RhCo2 (C2/m)

This crystal was built from IrCo2 (C2/m; itself made from Co by substitution) by replacing Ir by Rh.

The geometry is from PBE (VASP, 450 eV cutoff) under symmetry constraints. Single-point runs followed with all-electron LDA (FLEUR). Values from the machine-learned potential MACE-MPA-0 follow a separate relaxation.

Computing times, on virtual CPUs of a shared server
Method | k-points | One run
PBE (VASP) | 14×8×14 | not given
LDA (FLEUR) | 14×8×14 | 16 min on 8 CPUs
MACE-MPA-0 | n/a | under 1 s on 1 CPU
One run is the wall time to compute the 6-atom cell from scratch, at fixed geometry with those k-points, plus any analysis of its bands, orbitals and charges, which differs between methods.

The density of states is a broadened average over interpolated bands, and can be 20% or more from the value at the Fermi level itself. The spins were started parallel, and another order may lie lower.

data_RhCo2
_symmetry_space_group_name_H-M 'C2/m'
_symmetry_Int_Tables_number 12
_cell_length_a 11.097
_cell_length_b 2.616
_cell_length_c 5.185
_cell_angle_alpha 90
_cell_angle_beta 103.09
_cell_angle_gamma 90
loop_
_atom_site_label
_atom_site_fract_x
_atom_site_fract_y
_atom_site_fract_z
Co1 0 0 0
Co2 0 0 0.5
Co3 0.661 0 0.3333
Rh1 0.3359 0 0.1759

Formation energy (eV/atom): PBE gives 0.066, MACE-MPA-0 gives 0.067
Spin moment per atom (μB): PBE gives 1.37, LDA gives 1.23
Volume per atom (Å³): PBE gives 12.22, MACE-MPA-0 gives 12.33
Bulk modulus (GPa): MACE-MPA-0 gives 212
Density of states at E_F (states/eV per atom): PBE gives 1.37, LDA gives 1.56

It has no band gap in PBE, and the states at the Fermi level are mainly Co d and Rh d.

At 0 K, MACE-MPA-0 finds no imaginary vibration in a supercell of 48 atoms. In PBE it is unstable against its elements.